Relaxed structures: TiNiSi2

Films of TiNiSi2 with (100) faces were cut to different thicknesses. Each has the bulk's composition, and bare surfaces. Indices refer to the conventional cell of the ordered crystal (Pmn21). The in-plane lattice was held at the bulk's, and all atoms relaxed.

TiNiSi2 (Pmn21), relaxed in LDA (CP2K):
{"group": "Pmn2_1", "cell": {"a": 3.73, "b": 5.398, "c": 4.899}, "sites": [["Ni", "2a", 0, 0.6043, 0.1341], ["Si", "2a", 0, 0.2269, 0.8548], ["Si", "2a", 0, 0.6499, 0.6471], ["Ti", "2a", 0, 0.0919, 0.3641]]}

The (100) surface of TiNiSi2 (Pmn21), 3.8 Å film, relaxed in LDA (CP2K):
8
Lattice="5.3977 0 0 0 4.8987 0 0 0 14.8919" pbc="T T F"
Si 2.058 0.484 6.311
Si 4.035 1.895 6.431
Ni 2.129 3.079 6.534
Ti 4.828 4.34 6.82
Ti 0.57 1.89 8.072
Ni 3.269 0.63 8.358
Si 1.363 4.345 8.461
Si 3.34 2.933 8.581

The (100) surface of TiNiSi2 (Pmn21), 5.7 Å film, relaxed in LDA (CP2K):
12
Lattice="5.3977 0 0 0 4.8987 0 0 0 16.7838" pbc="T T F"
Si 1.927 0.594 6.372
Si 4.079 1.825 6.374
Ni 2.13 3.08 6.603
Ti 4.897 4.302 6.738
Ni 3.278 0.689 8.392
Ti 0.501 1.8 8.392
Si 3.502 3.027 8.392
Si 1.338 4.274 8.392
Ti 4.897 4.302 10.046
Ni 2.13 3.08 10.18
Si 1.927 0.594 10.411
Si 4.079 1.825 10.41

The (100) surface of TiNiSi2 (Pmn21), 7.6 Å film, relaxed in LDA (CP2K):
16
Lattice="5.3977 0 0 0 4.8987 0 0 0 18.6756" pbc="T T F"
Si 1.961 0.573 6.395
Si 4.065 1.838 6.416
Ni 2.156 3.107 6.609
Ti 4.887 4.325 6.717
Ti 0.478 1.76 8.347
Ni 3.264 0.667 8.427
Si 3.515 3.123 8.412
Si 1.269 4.203 8.406
Ni 2.133 3.116 10.248
Si 1.882 0.674 10.264
Si 4.128 1.753 10.27
Ti 4.919 4.209 10.328
Ti 0.51 1.875 11.958
Ni 3.241 0.657 12.066
Si 3.436 3.022 12.28
Si 1.332 4.288 12.26

The (100) surface of TiNiSi2 (Pmn21), 9.5 Å film, relaxed in LDA (CP2K):
20
Lattice="5.3977 0 0 0 4.8987 0 0 0 20.5675" pbc="T T F"
Si 1.949 0.561 6.398
Si 4.063 1.84 6.431
Ni 2.147 3.099 6.63
Ti 4.888 4.316 6.752
Ti 0.492 1.787 8.325
Ni 3.253 0.686 8.447
Si 3.503 3.111 8.433
Si 1.287 4.226 8.425
Si 1.848 0.74 10.284
Si 4.212 1.714 10.284
Ni 2.118 3.075 10.284
Ti 4.937 4.203 10.284
Ni 3.253 0.686 12.121
Si 3.503 3.111 12.134
Si 1.287 4.226 12.142
Ti 0.492 1.787 12.243
Ti 4.888 4.316 13.816
Ni 2.147 3.099 13.938
Si 4.063 1.84 14.137
Si 1.949 0.561 14.169
